BaSrScRuO6 (F-43m)

BaSrScRuO6 was derived from Ba2ScTiO6 (Fm-3m) by replacing 50% of the Ba by Sr in an ordered pattern, then replacing Ti by Ru.

Structure relaxed by r2SCAN in our DFT code. Relaxed separately: the hybrid HSE06 (our DFT code) and PBEsol (our DFT code).

Computing times, on virtual CPUs of a shared AMD EPYC server
Method | k-points | One run
r2SCAN (our DFT code) | 7×7×7 | 69 s on 1 CPU
PBEsol (our DFT code) | 7×7×7 | 47 s on 1 CPU
r2SCAN+rVV10 (our DFT code) | 7×7×7 | 48 s on 1 CPU
TASK (VASP) | 7×7×7 | not given
HSE06 (our DFT code) | 7×7×7 | 59 s on 8 CPUs
PBEsol+DMFT (w2dynamics) | 12×12×12 | not given
One run is the wall time to compute the 10-atom cell from scratch, at fixed geometry with those k-points, plus any analysis of its bands, orbitals and charges, which differs between methods. DMFT's k-points and times are for primitive cells, which can have fewer atoms, and one run covers its bands and all the iterations of its loop.

The density of states is a broadened average over interpolated bands, and can be 20% or more from the value at the Fermi level itself. Bulk BaSrScRuO6 was computed with parallel spins. At its relaxed geometry under PBEsol, the lower of two antiparallel starts ends about 130 meV per magnetic atom lower, so the moment, gap and stability given are not the ground state's. That test may not hold for r2SCAN, which finds much larger moments.

Property | Method and value
Band gap (eV) | r2SCAN gives 0.63, HSE06 gives 1.87, PBEsol gives 0.00
Formation energy (eV/atom) | r2SCAN gives −2.760, HSE06 gives −2.576, PBEsol gives −2.561
Spin moment per atom (μB) | r2SCAN gives 0.30, HSE06 gives 0.30, PBEsol gives 0.26
Volume per atom (Å³) | r2SCAN gives 13.13, HSE06 gives 12.99, PBEsol gives 12.86
Bulk modulus (GPa) | r2SCAN gives 165, HSE06 gives 167, PBEsol gives 160
Density of states at E_F (states/eV per atom) | PBEsol gives 0.30

In r2SCAN the valence edge is mainly O p and Ru d; the conduction edge is mainly Ru d. Dynamical mean-field theory (PBEsol+DMFT in w2dynamics; U = 4.8 eV and J = 0.62 eV on Ru d; a static U of 8 eV on O p) describes the paramagnet at 600 K. Such results depend on U and J, and a gap is typically 0.6 eV off. The paramagnet is an insulator, whose states are 51% Ru d just below the gap and 72% just above. It has a gap of about 1.0 eV and unscreened d moments of up to 2.3 μB.

At 0 K, PBEsol finds it unstable in this magnetic order.

The crystal is cubic (F-43m). Its primitive cell in fractional coordinates:
a, b, c = 5.704, 5.704, 5.704 Å; α, β, γ = 60°, 60°, 60°
O 0.7418 0.2582 0.2582
O 0.2582 0.7418 0.7418
O 0.2582 0.7418 0.2582
O 0.7418 0.2582 0.7418
O 0.2582 0.2582 0.7418
O 0.7418 0.7418 0.2582
Sc 0 0 0
Ru 0.5 0.5 0.5
Sr 0.25 0.25 0.25
Ba 0.75 0.75 0.75